Crystal record: Fe2InBi (Pmn21)

Fe2InBi was modelled from Fe2AlBi (P21; itself made from CoGe by substitution) by replacing Al by In.

We optimised the atoms and lattice with plane-wave PBEsol in VASP, keeping the symmetry. We then ran SCAN (VASP) on the result. For comparison we relaxed it with the machine-learned potential PET-OMat-S.

Computing times, on virtual CPUs of a shared server
Method | k-points | One run
PBEsol (VASP) | 6×7×9 | 2.6 min on 8 CPUs
SCAN (VASP) | 6×7×9 | 8.4 min on 8 CPUs
PET-OMat-S | n/a | under 1 s on 1 CPU
One run is the wall time to compute the 8-atom cell from scratch, at fixed geometry with those k-points, plus any analysis of its bands, orbitals and charges, which differs between methods.

The density of states is a broadened average over interpolated bands, and can be 20% or more from the value at the Fermi level itself. Bulk Fe2InBi was computed with parallel spins. At its relaxed geometry under PBEsol, one antiparallel start ends about 320 meV per magnetic atom higher, and no other order was tried.

data_Fe2InBi
_symmetry_space_group_name_H-M 'Pmn21'
_symmetry_Int_Tables_number 31
_cell_length_a 4.008
_cell_length_b 6.599
_cell_length_c 5.397
_cell_angle_alpha 90
_cell_angle_beta 90
_cell_angle_gamma 90
loop_
_atom_site_label
_atom_site_fract_x
_atom_site_fract_y
_atom_site_fract_z
In1 0 0.5712 0.8821
Fe1 0 0.2309 0.6248
Fe2 0 0.7264 0.357
Bi1 0 0.0958 0.1361

At 0 K, PET-OMat-S finds no imaginary vibration in a supercell of 64 atoms. In PBEsol it is unstable against its elements.

Property | PBEsol | PET-OMat-S | SCAN
Formation energy (eV/atom) | 0.250 | 0.304 | n/a
Spin moment per atom (μB) | 1.09 | n/a | 1.29
Volume per atom (Å³) | 17.84 | 18.82 | n/a
Bulk modulus (GPa) | n/a | 71 | n/a
Density of states at E_F (states/eV per atom) | 0.63 | n/a | 0.55

It has no band gap in PBEsol, and the states at the Fermi level are mainly Fe d.